Relaxed structures: Ag3Sb

In Ag3Sb, one Ag atom in 24 (site 3 of 3) was replaced by Mg or Cd. All runs used one cell of 32 atoms, in which the atoms and the lattice relaxed.

Ag3Sb (Pmm2), relaxed in PBEsol (VASP):
{"group": "Pmm2", "cell": {"a": 3.247, "b": 4.664, "c": 4.984}, "sites": [["Ag", "1b", 0, 0.5, 0.6465], ["Ag", "1c", 0.5, 0, 0.5063], ["Ag", "1d", 0.5, 0.5, 0.1639], ["Sb", "1a", 0, 0, 0.0033]]}

Mg substituting for Ag (site 3 of 3) in Ag3Sb (Pmm2), 1 in 24, relaxed in PBEsol (VASP):
{"group": "Imm2", "cell": {"a": 9.332, "b": 12.925, "c": 10.055}, "sites": [["Ag", "2a", 0, 0, 0.254], ["Ag", "2a", 0, 0, 0.7503], ["Ag", "2b", 0, 0.5, 0.2507], ["Ag", "4c", 0.2484, 0.5, 0.5861], ["Ag", "4c", 0.2491, 0.5, 0.0806], ["Ag", "4d", 0, 0.2477, 0.2525], ["Ag", "4d", 0, 0.2515, 0.7533], ["Ag", "8e", 0.2491, 0.2546, 0.5839], ["Ag", "8e", 0.2492, 0.1251, 0.8208], ["Ag", "8e", 0.25, 0.3761, 0.8263], ["Mg", "2b", 0, 0.5, 0.7527], ["Sb", "4d", 0, 0.1227, 0.9981], ["Sb", "4d", 0, 0.1257, 0.5039], ["Sb", "4d", 0, 0.3714, 0.0063], ["Sb", "4d", 0, 0.3746, 0.4935]]}

Cd substituting for Ag (site 3 of 3) in Ag3Sb (Pmm2), 1 in 24, relaxed in PBEsol (VASP):
{"group": "Imm2", "cell": {"a": 9.309, "b": 12.934, "c": 10.109}, "sites": [["Ag", "2a", 0, 0, 0.7498], ["Ag", "2b", 0, 0.5, 0.2495], ["Ag", "2b", 0, 0.5, 0.7456], ["Ag", "4c", 0.2489, 0, 0.4146], ["Ag", "4c", 0.2495, 0, 0.9193], ["Ag", "4d", 0, 0.2495, 0.2465], ["Ag", "4d", 0, 0.2558, 0.7476], ["Ag", "8e", 0.2485, 0.2436, 0.4162], ["Ag", "8e", 0.2491, 0.1249, 0.1724], ["Ag", "8e", 0.2496, 0.3743, 0.181], ["Cd", "2a", 0, 0, 0.2453], ["Sb", "4d", 0, 0.1259, 0.5096], ["Sb", "4d", 0, 0.1299, 0.9896], ["Sb", "4d", 0, 0.3744, 0.4962], ["Sb", "4d", 0, 0.3775, 0.0025]]}
